Relaxed structures: Y3CBi

Films of Y3CBi were cut with (100) or (101) faces. Each has the bulk's composition, and bare surfaces. Indices refer to the conventional cell of the ordered crystal (P4/mbm). On the cubic axes of the simpler crystal in which Y and Bi aren't told apart, (100) is of the type {110} and (101) is of the type {211}. The in-plane lattice was held at the bulk's, and all atoms relaxed.

The (101) surface of Y3CBi (P4/mbm), 7.9 Å film, relaxed in r2SCAN (VASP):
20
Lattice="6.9362 0 0 0 8.5124 0 0 0 20.78" pbc="T T F"
Y 5.453 5.977 6.602
Y 3.213 2.952 7.392
Bi 6.811 3.131 7.504
C 6.877 7.164 7.717
Y 2.034 8.215 7.863
Y 5.444 0.384 8.255
C 3.358 1.482 9.185
Bi 3.417 5.633 9.3
Y 0.077 5.809 9.605
Y 1.465 2.569 10.363
Y 4.933 3.07 10.417
Y 3.545 8.343 11.175
Bi 6.885 0.007 11.48
C 6.826 4.157 11.595
Y 1.976 5.256 12.525
Y 5.502 5.937 12.917
C 3.409 6.988 13.063
Bi 3.343 2.509 13.276
Y 6.681 2.687 13.388
Y 1.985 8.175 14.178

The (101) surface of Y3CBi (P4/mbm), 7.9 Å film, relaxed in PBEsol (VASP):
20
Lattice="6.8659 0 0 0 8.4194 0 0 0 20.78" pbc="T T F"
Y 5.366 5.834 6.645
Y 3.215 2.932 7.441
Bi 6.773 3.02 7.537
C 6.79 7.036 7.715
Y 1.946 8.192 7.97
Y 5.352 0.306 8.313
C 3.346 1.472 9.217
Bi 3.405 5.596 9.349
Y 0.08 5.695 9.588
Y 1.49 2.568 10.38
Y 4.923 3.01 10.4
Y 3.513 8.302 11.192
Bi 6.838 8.401 11.431
C 6.779 4.106 11.563
Y 1.919 5.272 12.467
Y 5.379 5.805 12.81
C 3.357 6.961 13.066
Bi 3.34 2.557 13.243
Y 6.648 2.646 13.339
Y 1.933 8.163 14.135
